Crystal record: Co4Ni2Al5In (I4/mmm)

This crystal was derived from Co2NiAl3 (P4/mmm) by replacing 16.7% of the Al by In in an ordered pattern.

How was it computed?
Structure relaxed by r2SCAN in a DFT program. Relaxed separately: the hybrid HISS and PBEsol.

Computing times, on virtual CPUs of a shared AMD EPYC server
Method | k-points | One run
r2SCAN | 7×7×7 | 67 s on 1 CPU
PBEsol | 7×7×7 | 36 s on 1 CPU
r2SCAN (second run) | 7×7×7 | 33 s on 1 CPU
HISS | 7×7×7 | 86 s on 8 CPUs
One run is the wall time to compute the 12-atom cell from scratch, at fixed geometry with those k-points, plus any analysis of its bands, orbitals and charges, which differs between methods.

The properties listed below are for a state with no moment on Co or Ni. HISS tends to make a metal's bands too wide and its moments too large, so a GGA is often nearer to measurement. HISS is a doubly range-separated hybrid on PBE, with exact exchange only at middle range. The density of states is a broadened average over interpolated bands, and can be 20% or more from the value at the Fermi level itself.

Where are the atoms?
data_Co4Ni2Al5In
_symmetry_space_group_name_H-M 'I4/mmm'
_symmetry_Int_Tables_number 139
_cell_length_a 4.037
_cell_length_b 4.037
_cell_length_c 17.734
_cell_angle_alpha 90
_cell_angle_beta 90
_cell_angle_gamma 90
loop_
_atom_site_label
_atom_site_fract_x
_atom_site_fract_y
_atom_site_fract_z
In1 0 0 0.5
Al1 0 0 0
Al2 0 0 0.3309
Al3 0 0 0.1676
Co1 0 0.5 0.0908
Ni1 0 0.5 0.25

What does the calculation predict?
Property | r2SCAN | HISS | PBEsol
Formation energy (eV/atom) | −0.408 | n/a | −0.476
Volume per atom (Å³) | 12.04 | 11.78 | 12.00
Bulk modulus (GPa) | n/a | n/a | 179
Density of states within 0.4 eV of E_F (states/eV per atom) | 0.52 | 0.21 | 0.57
Shear modulus (GPa) | n/a | n/a | 78
Debye temperature from elasticity (K) | n/a | n/a | 488

It has no band gap in r2SCAN, and the states at the Fermi level are mainly Co d. It has none in HISS either.

What is known of its stability?
At 0 K, r2SCAN finds no imaginary vibration at the zone centre. Its r2SCAN energy of mixing from Co2NiAl3 and Co2NiIn3 in the P4/mmm structure is +58 meV/atom.